Relaxed structures: SrCu2Sb2

The amount of Cd in SrCu2Sb2 was varied, by putting it in place of one Sb atom (5-fold site) in cells of 20 and 10 atoms. In each cell the atoms and the lattice relaxed.

Cd substituting for Sb (5-fold site) in SrCu2Sb2 (P4/nmm), 12.5% Cd, relaxed in r2SCAN (VASP):
{"group": "I4mm", "cell": {"a": 6.549, "c": 21.014}, "sites": [["Cd", "2a", 0, 0, 0.3061], ["Cu", "2a", 0, 0, 0.4339], ["Cu", "2a", 0, 0, 0.9404], ["Cu", "4b", 0, 0.5, 0.0652], ["Cu", "8c", 0.2325, 0.2325, 0.7481], ["Sb", "2a", 0, 0, 0.8197], ["Sb", "4b", 0, 0.5, 0.1886], ["Sb", "8c", 0.2489, 0.2489, 0.5003], ["Sr", "2a", 0, 0, 0.1308], ["Sr", "2a", 0, 0, 0.6247], ["Sr", "4b", 0, 0.5, 0.3715]]}

Cd substituting for Sb (5-fold site) in SrCu2Sb2 (P4/nmm), 12.5% Cd, relaxed in PBEsol (VASP):
{"group": "I4mm", "cell": {"a": 6.476, "c": 20.867}, "sites": [["Cd", "2a", 0, 0, 0.306], ["Cu", "2a", 0, 0, 0.4328], ["Cu", "2a", 0, 0, 0.9397], ["Cu", "4b", 0, 0.5, 0.0658], ["Cu", "8c", 0.2339, 0.2339, 0.7484], ["Sb", "2a", 0, 0, 0.8193], ["Sb", "4b", 0, 0.5, 0.1885], ["Sb", "8c", 0.2487, 0.2487, 0.5003], ["Sr", "2a", 0, 0, 0.1318], ["Sr", "2a", 0, 0, 0.6254], ["Sr", "4b", 0, 0.5, 0.3708]]}

Cd substituting for Sb (5-fold site) in SrCu2Sb2 (P4/nmm), 25% Cd, relaxed in r2SCAN (VASP):
10
Lattice="4.6289 0 0 0 4.6289 0 0 0 10.4963" pbc="T T T"
Cd 0 2.314 1.323
Sr 2.314 0 2.534
Cu 0 2.314 3.947
Sb 0 0 5.256
Sb 2.314 2.314 5.256
Cu 2.314 0 6.61
Sr 0 2.314 7.929
Sb 2.314 0 9.211
Cu 0 0 10.456
Cu 2.314 2.314 10.456

Cd substituting for Sb (5-fold site) in SrCu2Sb2 (P4/nmm), 25% Cd, relaxed in PBEsol (VASP):
10
Lattice="4.5773 0 0 0 4.5773 0 0 0 10.424" pbc="T T T"
Cd 0 2.289 1.31
Sr 2.289 0 2.51
Cu 0 2.289 3.899
Sb 0 0 5.225
Sb 2.289 2.289 5.225
Cu 2.289 0 6.58
Sr 0 2.289 7.889
Sb 2.289 0 9.148
Cu 0 0 10.379
Cu 2.289 2.289 10.379
